Crystal record: Mg3ZnSTeSe2 (Amm2)

This crystal was built from Cd3ZnSTe3 (Amm2; itself made from CdTe by substitution) by replacing 66.7% of the Te by Se in an ordered pattern, then replacing Cd by Mg.

Structure relaxed by PBEsol in the program VASP. Relaxed separately: the hybrid HSE06 (VASP) and the machine-learned potential PET-OMAD-S.

Computing times, on virtual CPUs of a shared Intel Xeon server
Method | k-points | One run
PBEsol (VASP) | 6×3×3 | not given
r2SCAN (GPAW) | 6×3×3 | 6.5 min on 2 CPUs
B1WC (VASP) | 4×2×2 | not given
HSE06 (VASP) | 4×2×2 | not given
PET-OMAD-S | n/a | under 1 s on 1 CPU
One run is the wall time to compute the 8-atom cell from scratch, at fixed geometry with those k-points, plus any analysis of its bands, orbitals and charges, which differs between methods. Semilocal runs correct the energies, forces and stresses of B1WC (VASP) and HSE06 (VASP) for a coarse k-mesh, and a single run's time leaves them out.

Spin-orbit coupling is left out of the properties listed below, though the crystal holds Te. The formation energy's elemental references include the S8 molecule. The HSE06 k-mesh is coarse, which can put its gap about 0.1 eV off.

data_Mg3ZnSTeSe2
_symmetry_space_group_name_H-M 'Amm2'
_symmetry_Int_Tables_number 38
_cell_length_a 4.161
_cell_length_b 8.41
_cell_length_c 11.807
_cell_angle_alpha 90
_cell_angle_beta 90
_cell_angle_gamma 90
loop_
_atom_site_label
_atom_site_fract_x
_atom_site_fract_y
_atom_site_fract_z
S1 0.5 0 0.1177
Zn1 0 0 0.0069
Mg1 0 0 0.4863
Mg2 0.5 0.2304 0.2517
Se1 0 0.2614 0.3788
Te1 0.5 0 0.6282

Zn has 2 S at 2.46 and 2 Se at 2.51 Å.

Property | PBEsol | HSE06 | PET-OMAD-S
Band gap (eV) | 0.78 | 1.84 | n/a
Formation energy (eV/atom) | −0.944 | −1.138 | −0.953
Volume per atom (Å³) | 25.82 | 26.18 | 25.80
Bulk modulus (GPa) | 48 | n/a | 47
Harmonic-mean electron mass (m_e) | 0.169 | 0.206 | n/a
Harmonic-mean hole mass (m_e) | 0.43 | 0.47 | n/a

In PBEsol the gap is direct; the valence edge is mainly Te p; the conduction edge is mainly Zn s and S s. VdW-DF2 in the program VASP disagrees on the volume per atom, giving 28.11 Å³.

At 0 K, PBEsol finds no imaginary vibration at the zone centre.